Sr4Fe3Au6In13 (P-6m2)

The starting structure is that of Sr4Au9In13 (P-6m2), with the Au on one of its sites replaced by Fe.

Method
VASP relaxed the atoms and the lattice in PBE, with PBE PAW potentials (Fe_pv, Sr_sv, In_d, Au), a 520 eV cutoff, Gaussian smearing of 0.1 eV and 3×3×6 k-points along the computed cell's own vectors. The spins are collinear and spin–orbit coupling is left out, so no moment has an orbital part. An atom's moment is the part within a sphere round it, so the atoms' moments needn't add up to the cell's. In a test, such moments on V to Ni lay typically 0.2 to 0.4 μB from measured ordered moments. In a test, a search of spin orders like the one below ended with antiparallel spins for three in four known antiferromagnets, and with parallel ones for seven in eight ferromagnets.

Computing times, on virtual CPUs of a shared Intel Xeon server
Method | k-points | Work | Runs | Total CPU time
PBE (VASP) | 3×3×6 | 1 cell of 26 atoms, relaxed | 4 | 7.9 h
A total includes any relaxation, mostly from another method's geometry, and further runs for band edges, spin states, other properties or references, whose cells and meshes can differ.

The PBE formation energy is against the pure elements, each relaxed by the same method, and has no fitted corrections. In a test on known compounds, such values lay typically 0.05 eV per atom from measured enthalpies, and over 0.18 in one case of ten. It doesn't show whether the crystal is stable against other compounds.

Results
Property | Method and value
Net spin moment of the 26-atom cell | PBE gives 7.00 μB
Formation energy | PBE gives −0.276 eV/atom
Volume | PBE gives 24.14 Å³ per atom

In PBE the state given has parallel spins, and no gap or one of under 0.1 eV. Its spins started with sizes of 3 μB on Fe. The crystal was first relaxed from a start with parallel spins, and one other pattern of signs was then tried at that geometry. The first state is the one given. The other had antiparallel spins that don't cancel, with a net moment of 2.35 μB for this cell, and lay 22 meV per atom of Fe above it. An order that wasn't tried may lie lower. The relaxation kept the symmetry of the atoms and their starting spins. Any distortions of under 0.02 Å were then averaged out.

Structure
The crystal is hexagonal (P-6m2). Its 26-atom cell in fractional coordinates:
a, b, c = 12.874, 12.874, 4.372 Å; α, β, γ = 90°, 90°, 120°
Fe 0.4578 0.9156 0.5
Fe 0.4578 0.5422 0.5
Fe 0.0844 0.5422 0.5
Sr 0.8717 0.1283 0.5
Sr 0.2567 0.1283 0.5
Sr 0.8717 0.7433 0.5
Sr 0.3333 0.6667 0
In 0.6109 0.6265 0
In 0.3735 0.9844 0
In 0.6109 0.9844 0
In 0.0156 0.3891 0
In 0.8372 0.4186 0.5
In 0.5814 0.1628 0.5
In 0.3735 0.3891 0
In 0.2109 0.4218 0.5
In 0.5814 0.4186 0.5
In 0.0156 0.6265 0
In 0.2109 0.7891 0.5
In 0.5782 0.7891 0.5
In 0 0 0
Au 0.1211 0.8789 0
Au 0.4831 0.2415 0
Au 0.1211 0.2422 0
Au 0.7585 0.5169 0
Au 0.7585 0.2415 0
Au 0.7578 0.8789 0

Spin moments in μB, in the same order of atoms:
PBE: 2.35 2.35 2.35 0.00 0.00 0.00 0.00 −0.02 −0.02 −0.02 −0.02 −0.01 −0.01 −0.02 −0.03 −0.01 −0.02 −0.03 −0.03 0.01 0.00 0.00 0.00 0.00 0.00 0.00